Crystal record: AlVO4 (Fd-3m)

AlVO4 was derived from ScVO4 (I41/amd) by replacing Sc by Al.

VASP relaxed the cell in HSE06, with PBE PAW potentials (O, Al, V_sv), a 520 eV cutoff, Gaussian smearing of 0.02 eV, 25% exact exchange screened at 0.2 1/Å, and energies, forces and stresses corrected to twice the k-points along each axis by r2SCAN's change. That geometry also served for local-orbital LDA+U (SIESTA; U = 3 eV on V 3d). A copy was also relaxed with r2SCAN (VASP) and the machine-learned potential PET-OMAD-S.

Computing times, on virtual CPUs of a shared Intel Xeon server
Method | k-points | One run
HSE06 (VASP) | 3×3×3 | not given
r2SCAN (VASP) | 5×5×5 | not given
LDA+U (SIESTA) | 5×5×5 | 53 s on 4 CPUs
SCAN (VASP) | 5×5×5 | not given
TM (VASP) | 5×5×5 | not given
M06-SX (VASP) | 3×3×3 | not given
PET-OMAD-S | n/a | under 1 s on 1 CPU
One run is the wall time to compute the 12-atom cell from scratch, at fixed geometry with those k-points, plus any analysis of its bands, orbitals and charges, which differs between methods. Semilocal runs correct the energies, forces and stresses of HSE06 (VASP) for a coarse k-mesh, and a single run's time leaves them out.

The cell's proportions changed by 58% as it relaxed. The HSE06 k-mesh is coarse, which can put its gap about 0.05 eV off.

Property | Method and value
Band gap (eV) | HSE06 gives 4.47, r2SCAN gives 3.19, LDA+U gives 3.08
Formation energy (eV/atom) | HSE06 gives −2.584, r2SCAN gives −2.739
Volume per atom (Å³) | HSE06 gives 10.85, r2SCAN gives 10.94, PET-OMAD-S gives 10.94
Bulk modulus (GPa) | PET-OMAD-S gives 206
Harmonic-mean electron mass (m_e) | r2SCAN gives 2.874
Harmonic-mean hole mass (m_e) | r2SCAN gives 1.42

In HSE06 the gap is indirect; the valence edge is mainly O p; the conduction edge is mainly V d.

At 0 K, PET-OMAD-S finds no imaginary vibration at the zone centre.

Cubic, Fd-3m (No. 227, origin choice 1), with a = 8.046 Å
O 32e (0.122, 0.122, 0.378)
Al 8a (0, 0, 0)
V 8b (0, 0, 1/2)

Al has 4 O at 1.78 Å; V has 4 O at 1.70 Å.